Relaxed structures: MoOS

Films of MoOS with (100) faces were cut to different thicknesses. Each has the bulk's composition, and bare surfaces. Indices refer to the conventional cell of the ordered crystal (Cmmm). The in-plane lattice was held at the bulk's, and all atoms relaxed.

The (100) surface of MoOS (Cmmm), 6.9 Å film, relaxed in PBE (VASP):
12
Lattice="8.4688 0 0 0 2.9686 0 0 0 19.3361" pbc="T T F"
O 4.234 1.484 6.404
Mo 4.234 0 7.509
S 1.658 0 7.618
S 6.811 0 7.618
Mo 0 1.484 8.391
O 4.234 1.484 9.061
O 0 1.484 10.275
Mo 4.234 1.484 10.945
S 2.576 0 11.718
S 5.893 0 11.718
Mo 0 0 11.827
O 0 1.484 12.932

The (100) surface of MoOS (Cmmm), 10.4 Å film, relaxed in PBE (VASP):
18
Lattice="8.4688 0 0 0 2.9686 0 0 0 22.7866" pbc="T T F"
O 4.234 1.484 6.703
S 1.674 0 7.36
S 6.795 0 7.36
Mo 4.234 0 7.831
Mo 0 1.484 8.08
O 4.234 1.484 9.281
O 0 1.484 9.917
Mo 0 0 11.393
S 2.36 0 11.393
S 6.109 0 11.393
Mo 4.234 1.484 11.393
O 0 1.484 12.87
O 4.234 1.484 13.506
Mo 0 1.484 14.707
Mo 4.234 0 14.956
S 1.674 0 15.427
S 6.795 0 15.427
O 4.234 1.484 16.084

The (100) surface of MoOS (Cmmm), 13.8 Å film, relaxed in PBE (VASP):
24
Lattice="8.4688 0 0 0 2.9686 0 0 0 26.2371" pbc="T T F"
O 4.234 1.484 6.544
S 1.68 0 7.531
S 6.789 0 7.531
Mo 4.234 0 7.663
Mo 0 1.484 8.241
O 4.234 1.484 9.131
O 0 1.484 10.077
Mo 4.234 1.484 11.182
S 2.354 0 11.337
S 6.115 0 11.337
Mo 0 0 11.615
O 0 1.484 13.024
O 4.234 1.484 13.213
Mo 4.234 0 14.622
S 1.881 0 14.9
S 6.588 0 14.9
Mo 0 1.484 15.055
O 4.234 1.484 16.16
O 0 1.484 17.106
Mo 4.234 1.484 17.996
Mo 0 0 18.574
S 2.555 0 18.706
S 5.914 0 18.706
O 0 1.484 19.694
